Relaxed structures: In2TeS

In In2TeS, every In atom was replaced by Ga, Hg or Pb. Each began in the structure of In2TeS, and the atoms and the lattice relaxed within its symmetry.

Hg2TeS (R-3m), held on the lattice of In2TeS, relaxed in PBEsol (GPAW):
{"group": "R-3m", "cell": {"a": 4.162, "c": 20.121}, "sites": [["Hg", "6c", 0, 0, 0.2421], ["S", "3b", 0, 0, 0.5], ["Te", "3a", 0, 0, 0]]}
